Relaxed structures: CsRb3K2Bi2

One point defect at a time was put into CsRb3K2Bi2: Cs-on-K antisite (next to 3 Bi, 3 Cs and 3 Rb); K-on-Rb antisite (next to 4 Bi, 1 Cs, 3 K and 3 Rb). The perfect cell has 32 atoms. Its lattice was held, and the atoms relaxed.

CsRb3K2Bi2 (P3m1), relaxed in HSE06 (VASP):
{"group": "P3m1", "cell": {"a": 6.318, "c": 11.714}, "sites": [["Bi", "1a", 0, 0, 0.662], ["Bi", "1b", "1/3", "2/3", 0.1691], ["Cs", "1a", 0, 0, 0.0016], ["K", "1c", "2/3", "1/3", 0.1754], ["K", "1c", "2/3", "1/3", 0.6584], ["Rb", "1a", 0, 0, 0.3345], ["Rb", "1b", "1/3", "2/3", 0.4975], ["Rb", "1b", "1/3", "2/3", 0.83]]}

CsRb3K2Bi2 (P3m1), relaxed in PBEsol (Quantum ESPRESSO):
{"group": "P3m1", "cell": {"a": 6.233, "c": 11.561}, "sites": [["Bi", "1a", 0, 0, 0.3378], ["Bi", "1b", "1/3", "2/3", 0.8312], ["Cs", "1a", 0, 0, 0.9989], ["K", "1c", "2/3", "1/3", 0.3405], ["K", "1c", "2/3", "1/3", 0.8263], ["Rb", "1a", 0, 0, 0.6655], ["Rb", "1b", "1/3", "2/3", 0.1686], ["Rb", "1b", "1/3", "2/3", 0.5026]]}

CsRb3K2Bi2 (P3m1), relaxed in r2SCAN (VASP):
{"group": "P3m1", "cell": {"a": 6.304, "c": 11.727}, "sites": [["Bi", "1a", 0, 0, 0.6615], ["Bi", "1b", "1/3", "2/3", 0.1703], ["Cs", "1a", 0, 0, 0.0017], ["K", "1c", "2/3", "1/3", 0.1747], ["K", "1c", "2/3", "1/3", 0.6578], ["Rb", "1a", 0, 0, 0.3336], ["Rb", "1b", "1/3", "2/3", 0.4985], ["Rb", "1b", "1/3", "2/3", 0.8304]]}

A neutral Cs-on-K antisite (next to 3 Bi, 3 Cs and 3 Rb) in CsRb3K2Bi2 (P3m1), 32-atom cell, relaxed in HSE06 (VASP):
{"group": "P3m1", "cell": {"a": 12.635, "c": 11.714}, "sites": [["Bi", "1b", "1/3", "2/3", 0.1698], ["Bi", "1c", "2/3", "1/3", 0.6608], ["Bi", "3d", 0.1667, 0.3335, 0.6627], ["Bi", "3d", 0.3429, 0.1715, 0.1693], ["Cs", "1a", 0, 0, 0.1706], ["Cs", "1c", "2/3", "1/3", 0.0015], ["Cs", "3d", 0.1675, 0.3351, 0.0024], ["K", "1a", 0, 0, 0.6597], ["K", "3d", 0.5002, 0.0004, 0.6583], ["K", "3d", 0.5008, 0.0016, 0.1752], ["Rb", "1b", "1/3", "2/3", 0.4987], ["Rb", "1b", "1/3", "2/3", 0.8302], ["Rb", "1c", "2/3", "1/3", 0.3314], ["Rb", "3d", 0.1681, 0.3362, 0.3351], ["Rb", "3d", 0.337, 0.1685, 0.4969], ["Rb", "3d", 0.3377, 0.1689, 0.8306]]}

A neutral Cs-on-K antisite (next to 3 Bi, 3 Cs and 3 Rb) in CsRb3K2Bi2 (P3m1), 32-atom cell, relaxed in PBEsol (Quantum ESPRESSO):
{"group": "P3m1", "cell": {"a": 12.466, "c": 11.561}, "sites": [["Bi", "1b", "1/3", "2/3", 0.8305], ["Bi", "1c", "2/3", "1/3", 0.3388], ["Bi", "3d", 0.1666, 0.3333, 0.3371], ["Bi", "3d", 0.3426, 0.1713, 0.8311], ["Cs", "1a", 0, 0, 0.83], ["Cs", "1c", "2/3", "1/3", 0.9994], ["Cs", "3d", 0.167, 0.334, 0.9985], ["K", "1a", 0, 0, 0.3393], ["K", "3d", 0.5001, 0.0001, 0.3403], ["K", "3d", 0.5003, 0.0005, 0.827], ["Rb", "1b", "1/3", "2/3", 0.1682], ["Rb", "1b", "1/3", "2/3", 0.5009], ["Rb", "1c", "2/3", "1/3", 0.6679], ["Rb", "3d", 0.1682, 0.3364, 0.6645], ["Rb", "3d", 0.3364, 0.1682, 0.503], ["Rb", "3d", 0.337, 0.1685, 0.1688]]}

A neutral Cs-on-K antisite (next to 3 Bi, 3 Cs and 3 Rb) in CsRb3K2Bi2 (P3m1), 32-atom cell, relaxed in r2SCAN (VASP):
{"group": "P3m1", "cell": {"a": 12.608, "c": 11.727}, "sites": [["Bi", "1b", "1/3", "2/3", 0.171], ["Bi", "1c", "2/3", "1/3", 0.6605], ["Bi", "3d", 0.1667, 0.3334, 0.6622], ["Bi", "3d", 0.3439, 0.1719, 0.1705], ["Cs", "1a", 0, 0, 0.1695], ["Cs", "1c", "2/3", "1/3", 0.001], ["Cs", "3d", 0.1673, 0.3346, 0.0021], ["K", "1a", 0, 0, 0.6592], ["K", "3d", 0.5001, 0.0001, 0.6579], ["K", "3d", 0.5004, 0.0008, 0.1745], ["Rb", "1b", "1/3", "2/3", 0.4999], ["Rb", "1b", "1/3", "2/3", 0.8306], ["Rb", "1c", "2/3", "1/3", 0.3312], ["Rb", "3d", 0.1679, 0.3358, 0.3345], ["Rb", "3d", 0.337, 0.1685, 0.4981], ["Rb", "3d", 0.3377, 0.1688, 0.8306]]}

A neutral K-on-Rb antisite (next to 4 Bi, 1 Cs, 3 K and 3 Rb) in CsRb3K2Bi2 (P3m1), 32-atom cell, relaxed in HSE06 (VASP):
{"group": "P3m1", "cell": {"a": 12.635, "c": 11.714}, "sites": [["Bi", "1a", 0, 0, 0.6555], ["Bi", "1c", "2/3", "1/3", 0.1703], ["Bi", "3d", 0.166, 0.332, 0.1695], ["Bi", "3d", 0.5, 0, 0.6627], ["Cs", "1a", 0, 0, 0.0002], ["Cs", "3d", 0.5007, 0.0014, 0.0026], ["K", "1a", 0, 0, 0.3342], ["K", "1b", "1/3", "2/3", 0.1754], ["K", "1b", "1/3", "2/3", 0.655], ["K", "3d", 0.3323, 0.1662, 0.1781], ["K", "3d", 0.3334, 0.1667, 0.6575], ["Rb", "1c", "2/3", "1/3", 0.4981], ["Rb", "1c", "2/3", "1/3", 0.8302], ["Rb", "3d", 0.0002, 0.5001, 0.3355], ["Rb", "3d", 0.1652, 0.3305, 0.4966], ["Rb", "3d", 0.1677, 0.3353, 0.8293]]}

A neutral K-on-Rb antisite (next to 4 Bi, 1 Cs, 3 K and 3 Rb) in CsRb3K2Bi2 (P3m1), 32-atom cell, relaxed in PBEsol (Quantum ESPRESSO):
{"group": "P3m1", "cell": {"a": 12.466, "c": 11.561}, "sites": [["Bi", "1a", 0, 0, 0.3436], ["Bi", "1c", "2/3", "1/3", 0.8302], ["Bi", "3d", 0.166, 0.3321, 0.8308], ["Bi", "3d", 0.5, 0.0001, 0.3371], ["Cs", "1a", 0, 0, 0.0002], ["Cs", "3d", 0.5006, 0.0011, 0.9981], ["K", "1a", 0, 0, 0.6653], ["K", "1b", "1/3", "2/3", 0.3433], ["K", "1b", "1/3", "2/3", 0.8263], ["K", "3d", 0.3324, 0.1662, 0.8238], ["K", "3d", 0.3334, 0.1667, 0.3416], ["Rb", "1c", "2/3", "1/3", 0.1684], ["Rb", "1c", "2/3", "1/3", 0.5021], ["Rb", "3d", 0.0002, 0.5001, 0.6646], ["Rb", "3d", 0.1655, 0.331, 0.5035], ["Rb", "3d", 0.1673, 0.3346, 0.1693]]}

A neutral K-on-Rb antisite (next to 4 Bi, 1 Cs, 3 K and 3 Rb) in CsRb3K2Bi2 (P3m1), 32-atom cell, relaxed in r2SCAN (VASP):
{"group": "P3m1", "cell": {"a": 12.608, "c": 11.727}, "sites": [["Bi", "1a", 0, 0, 0.6548], ["Bi", "1c", "2/3", "1/3", 0.1717], ["Bi", "3d", 0.1659, 0.3318, 0.1708], ["Bi", "3d", 0.5, 0, 0.6623], ["Cs", "1a", 0, 0, 0.9999], ["Cs", "3d", 0.5006, 0.0011, 0.0026], ["K", "1a", 0, 0, 0.333], ["K", "1b", "1/3", "2/3", 0.1747], ["K", "1b", "1/3", "2/3", 0.6553], ["K", "3d", 0.3323, 0.1662, 0.1773], ["K", "3d", "1/3", "1/6", 0.6567], ["Rb", "1c", "2/3", "1/3", 0.4994], ["Rb", "1c", "2/3", "1/3", 0.831], ["Rb", "3d", 0.1655, 0.3311, 0.4975], ["Rb", "3d", 0.1674, 0.3347, 0.8296], ["Rb", "3d", 0.5, 0, 0.3345]]}
